Relaxed structures: TaS2

Biaxial strain was applied to TaS2 in the (0001) plane. Positive strain is tensile. The atoms and the rest of the lattice relaxed, so that the only stress is the imposed one.

TaS2 (P63/mmc), relaxed in rev-vdW-DF2 (CP2K):
{"group": "P6_3/mmc", "cell": {"a": 3.312, "c": 11.963}, "sites": [["S", "4f", "1/3", "2/3", 0.1191], ["Ta", "2b", 0, 0, 0.25]]}

TaS2 (P63/mmc), -3% biaxial strain in the (0001) plane, relaxed in r2SCAN+D3(BJ) (our DFT code):
{"group": "P6_3/mmc", "cell": {"a": 3.22, "c": 12.185}, "sites": [["S", "4f", "1/3", "2/3", 0.1201], ["Ta", "2b", 0, 0, 0.25]]}

TaS2 (P63/mmc), -3% biaxial strain in the (0001) plane, relaxed in rVV10 (our DFT code):
{"group": "P6_3/mmc", "cell": {"a": 3.261, "c": 12.275}, "sites": [["S", "4f", "1/3", "2/3", 0.119], ["Ta", "2b", 0, 0, 0.25]]}

TaS2 (P63/mmc), -3% biaxial strain in the (0001) plane, relaxed in LDA (Quantum ESPRESSO):
{"group": "P6_3/mmc", "cell": {"a": 3.171, "c": 11.632}, "sites": [["S", "4f", "1/3", "2/3", 0.1134], ["Ta", "2b", 0, 0, 0.25]]}

TaS2 (P63/mmc), -3% biaxial strain in the (0001) plane, relaxed in HSE06+D3(BJ) (our DFT code):
{"group": "P6_3/mmc", "cell": {"a": 3.18, "c": 11.651}, "sites": [["S", "4f", "1/3", "2/3", 0.1142], ["Ta", "2b", 0, 0, 0.25]]}

TaS2 (P63/mmc), -3% biaxial strain in the (0001) plane, relaxed in rev-vdW-DF2 (CP2K):
{"group": "P6_3/mmc", "cell": {"a": 3.213, "c": 12.072}, "sites": [["S", "4f", "1/3", "2/3", 0.1177], ["Ta", "2b", 0, 0, 0.25]]}

TaS2 (P63/mmc), -1.5% biaxial strain in the (0001) plane, relaxed in r2SCAN+D3(BJ) (our DFT code):
{"group": "P6_3/mmc", "cell": {"a": 3.27, "c": 12.146}, "sites": [["S", "4f", "1/3", "2/3", 0.121], ["Ta", "2b", 0, 0, 0.25]]}

TaS2 (P63/mmc), -1.5% biaxial strain in the (0001) plane, relaxed in rVV10 (our DFT code):
{"group": "P6_3/mmc", "cell": {"a": 3.312, "c": 12.213}, "sites": [["S", "4f", "1/3", "2/3", 0.1197], ["Ta", "2b", 0, 0, 0.25]]}

TaS2 (P63/mmc), -1.5% biaxial strain in the (0001) plane, relaxed in LDA (Quantum ESPRESSO):
{"group": "P6_3/mmc", "cell": {"a": 3.22, "c": 11.568}, "sites": [["S", "4f", "1/3", "2/3", 0.1143], ["Ta", "2b", 0, 0, 0.25]]}

TaS2 (P63/mmc), -1.5% biaxial strain in the (0001) plane, relaxed in HSE06+D3(BJ) (our DFT code):
{"group": "P6_3/mmc", "cell": {"a": 3.229, "c": 11.626}, "sites": [["S", "4f", "1/3", "2/3", 0.1153], ["Ta", "2b", 0, 0, 0.25]]}

TaS2 (P63/mmc), -1.5% biaxial strain in the (0001) plane, relaxed in rev-vdW-DF2 (CP2K):
{"group": "P6_3/mmc", "cell": {"a": 3.262, "c": 12.021}, "sites": [["S", "4f", "1/3", "2/3", 0.1184], ["Ta", "2b", 0, 0, 0.25]]}

TaS2 (P63/mmc), +1.5% biaxial strain in the (0001) plane, relaxed in r2SCAN+D3(BJ) (our DFT code):
{"group": "P6_3/mmc", "cell": {"a": 3.37, "c": 12.054}, "sites": [["S", "4f", "1/3", "2/3", 0.1225], ["Ta", "2b", 0, 0, 0.25]]}

TaS2 (P63/mmc), +1.5% biaxial strain in the (0001) plane, relaxed in rVV10 (our DFT code):
{"group": "P6_3/mmc", "cell": {"a": 3.413, "c": 12.073}, "sites": [["S", "4f", "1/3", "2/3", 0.1208], ["Ta", "2b", 0, 0, 0.25]]}

TaS2 (P63/mmc), +1.5% biaxial strain in the (0001) plane, relaxed in LDA (Quantum ESPRESSO):
{"group": "P6_3/mmc", "cell": {"a": 3.318, "c": 11.44}, "sites": [["S", "4f", "1/3", "2/3", 0.1158], ["Ta", "2b", 0, 0, 0.25]]}

TaS2 (P63/mmc), +1.5% biaxial strain in the (0001) plane, relaxed in HSE06+D3(BJ) (our DFT code):
{"group": "P6_3/mmc", "cell": {"a": 3.328, "c": 11.553}, "sites": [["S", "4f", "1/3", "2/3", 0.1172], ["Ta", "2b", 0, 0, 0.25]]}

TaS2 (P63/mmc), +1.5% biaxial strain in the (0001) plane, relaxed in rev-vdW-DF2 (CP2K):
{"group": "P6_3/mmc", "cell": {"a": 3.362, "c": 11.883}, "sites": [["S", "4f", "1/3", "2/3", 0.1194], ["Ta", "2b", 0, 0, 0.25]]}

TaS2 (P63/mmc), +3% biaxial strain in the (0001) plane, relaxed in r2SCAN+D3(BJ) (our DFT code):
{"group": "P6_3/mmc", "cell": {"a": 3.419, "c": 11.997}, "sites": [["S", "4f", "1/3", "2/3", 0.1231], ["Ta", "2b", 0, 0, 0.25]]}

TaS2 (P63/mmc), +3% biaxial strain in the (0001) plane, relaxed in rVV10 (our DFT code):
{"group": "P6_3/mmc", "cell": {"a": 3.463, "c": 11.978}, "sites": [["S", "4f", "1/3", "2/3", 0.121], ["Ta", "2b", 0, 0, 0.25]]}

TaS2 (P63/mmc), +3% biaxial strain in the (0001) plane, relaxed in LDA (Quantum ESPRESSO):
{"group": "P6_3/mmc", "cell": {"a": 3.367, "c": 11.374}, "sites": [["S", "4f", "1/3", "2/3", 0.1164], ["Ta", "2b", 0, 0, 0.25]]}

TaS2 (P63/mmc), +3% biaxial strain in the (0001) plane, relaxed in HSE06+D3(BJ) (our DFT code):
{"group": "P6_3/mmc", "cell": {"a": 3.377, "c": 11.501}, "sites": [["S", "4f", "1/3", "2/3", 0.1178], ["Ta", "2b", 0, 0, 0.25]]}

TaS2 (P63/mmc), +3% biaxial strain in the (0001) plane, relaxed in rev-vdW-DF2 (CP2K):
{"group": "P6_3/mmc", "cell": {"a": 3.411, "c": 11.782}, "sites": [["S", "4f", "1/3", "2/3", 0.1196], ["Ta", "2b", 0, 0, 0.25]]}

TaS2 (P63/mmc), +3% biaxial strain in the (0001) plane, other dimensions held, relaxed in r2SCAN+D3(BJ) (our DFT code):
{"group": "P6_3/mmc", "cell": {"a": 3.419, "c": 12.104}, "sites": [["S", "4f", "1/3", "2/3", 0.1242], ["Ta", "2b", 0, 0, 0.25]]}

TaS2 (P63/mmc), +3% biaxial strain in the (0001) plane, other dimensions held, relaxed in rVV10 (our DFT code):
{"group": "P6_3/mmc", "cell": {"a": 3.463, "c": 12.147}, "sites": [["S", "4f", "1/3", "2/3", 0.1226], ["Ta", "2b", 0, 0, 0.25]]}

TaS2 (P63/mmc), +3% biaxial strain in the (0001) plane, other dimensions held, relaxed in LDA (Quantum ESPRESSO):
{"group": "P6_3/mmc", "cell": {"a": 3.367, "c": 11.506}, "sites": [["S", "4f", "1/3", "2/3", 0.1178], ["Ta", "2b", 0, 0, 0.25]]}

TaS2 (P63/mmc), +3% biaxial strain in the (0001) plane, other dimensions held, relaxed in HSE06+D3(BJ) (our DFT code):
{"group": "P6_3/mmc", "cell": {"a": 3.377, "c": 11.595}, "sites": [["S", "4f", "1/3", "2/3", 0.1188], ["Ta", "2b", 0, 0, 0.25]]}

TaS2 (P63/mmc), +3% biaxial strain in the (0001) plane, other dimensions held, relaxed in rev-vdW-DF2 (CP2K):
{"group": "P6_3/mmc", "cell": {"a": 3.411, "c": 11.962}, "sites": [["S", "4f", "1/3", "2/3", 0.1213], ["Ta", "2b", 0, 0, 0.25]]}
